Relaxed structures: In2AlNAs2

In In2AlNAs2, every In atom was replaced by Ga or Sb. Each began in the structure of In2AlNAs2, and the atoms and the lattice relaxed within its symmetry.

In2AlNAs2 (I-4m2), relaxed in r2SCAN (VASP):
{"group": "I-4m2", "cell": {"a": 3.96, "c": 16.669}, "sites": [["Al", "2c", 0, 0.5, 0.25], ["As", "4e", 0, 0, 0.1654], ["In", "4f", 0, 0.5, 0.5653], ["N", "2b", 0, 0, 0.5]]}

In2AlNAs2 (I-4m2), relaxed in PBEsol (VASP):
{"group": "I-4m2", "cell": {"a": 3.949, "c": 16.67}, "sites": [["Al", "2c", 0, 0.5, 0.25], ["As", "4e", 0, 0, 0.1649], ["In", "4f", 0, 0.5, 0.5647], ["N", "2b", 0, 0, 0.5]]}

Ga2AlNAs2 (I-4m2), relaxed in r2SCAN (VASP):
{"group": "I-4m2", "cell": {"a": 3.747, "c": 15.76}, "sites": [["Al", "2c", 0, 0.5, 0.25], ["As", "4e", 0, 0, 0.1554], ["Ga", "4f", 0, 0.5, 0.5607], ["N", "2b", 0, 0, 0.5]]}

Sb2AlNAs2 (I-4m2), unstable to distortion according to a learned potential, relaxed in PBEsol (VASP):
{"group": "I-4m2", "cell": {"a": 4.169, "c": 16.156}, "sites": [["Al", "2c", 0, 0.5, 0.25], ["As", "4e", 0, 0, 0.1673], ["N", "2b", 0, 0, 0.5], ["Sb", "4f", 0, 0.5, 0.553]]}

Sb2AlNAs2 (I-4m2), held on the lattice of In2AlNAs2, relaxed in r2SCAN (VASP):
{"group": "I-4m2", "cell": {"a": 3.962, "c": 16.655}, "sites": [["Al", "2c", 0, 0.5, 0.25], ["As", "4e", 0, 0, 0.1688], ["N", "2b", 0, 0, 0.5], ["Sb", "4f", 0, 0.5, 0.5552]]}

Sb2AlNAs2 (I-4m2), held on the lattice of In2AlNAs2, relaxed in PBEsol (VASP):
{"group": "I-4m2", "cell": {"a": 3.953, "c": 16.634}, "sites": [["Al", "2c", 0, 0.5, 0.25], ["As", "4e", 0, 0, 0.1679], ["N", "2b", 0, 0, 0.5], ["Sb", "4f", 0, 0.5, 0.5551]]}
